Relaxed structures: SnGeSeTe

In a sheet of SnGeSeTe, every Ge atom was replaced by Zn, Cd, Hg or Pb. Each began in the structure of SnGeSeTe, and the atoms and the in-plane lattice relaxed within its symmetry.

A sheet of SnZnSeTe, relaxed in rev-vdW-DF2 (VASP):
8
Lattice="0 -4.6467 0 4.2433 0 0 0 0 21.7509" pbc="T T F"
Te 0 -0.051 6.402
Sn 2.122 -2.142 6.653
Zn 0 -3.707 8.822
Te 2.122 -2.441 9.643
Sn 2.122 -0.296 12.875
Se 0 -2.145 12.987
Zn 0 -3.339 15.097
Se 2.122 -4.467 15.632

A sheet of SnCdSeTe, relaxed in rev-vdW-DF2 (VASP):
8
Lattice="0 -4.2345 0 4.2325 0 0 0 0 22.0244" pbc="T T F"
Te 0 -3.138 6.274
Sn 2.116 -1.021 6.665
Te 2.116 -1.021 9.604
Cd 0 -3.144 9.802
Se 0 -3.118 12.717
Sn 2.116 -1.079 12.922
Cd 0 -3.336 15.517
Se 2.116 -1.08 15.739

A sheet of SnHgSeTe, relaxed in rev-vdW-DF2 (VASP):
8
Lattice="0 -4.1664 0 4.1664 0 0 0 0 22.1155" pbc="T T F"
Te 0 -3.125 5.838
Sn 2.083 -1.042 6.603
Te 2.083 -1.042 9.534
Hg 0 -3.125 9.971
Se 0 -3.125 12.837
Sn 2.083 -1.042 13.076
Hg 0 -3.125 15.876
Se 2.083 -1.042 15.88

A sheet of SnPbSeTe, relaxed in rev-vdW-DF2 (VASP):
8
Lattice="0 -4.5257 0 4.4714 0 0 0 0 22.3369" pbc="T T F"
Te 0 -4.334 6.691
Sn 2.236 -1.983 6.843
Pb 0 -4.279 9.73
Te 2.236 -2.068 9.784
Se 0 -2.288 13.011
Sn 2.236 -0.42 12.972
Se 2.236 -0.113 15.705
Pb 0 -2.619 15.794

A sheet of SnCdSeTe, held on the lattice of SnGeSeTe, relaxed in rev-vdW-DF2 (VASP):
8
Lattice="0 -4.5942 0 4.1973 0 0 0 0 21.9681" pbc="T T F"
Te 0 -3.29 6.568
Sn 2.099 -1.102 6.737
Cd 0 -3.403 9.578
Te 2.099 -1.037 9.688
Se 0 -3.153 12.75
Sn 2.099 -1.242 12.926
Cd 0 -4.104 15.273
Se 2.099 -1.045 15.787
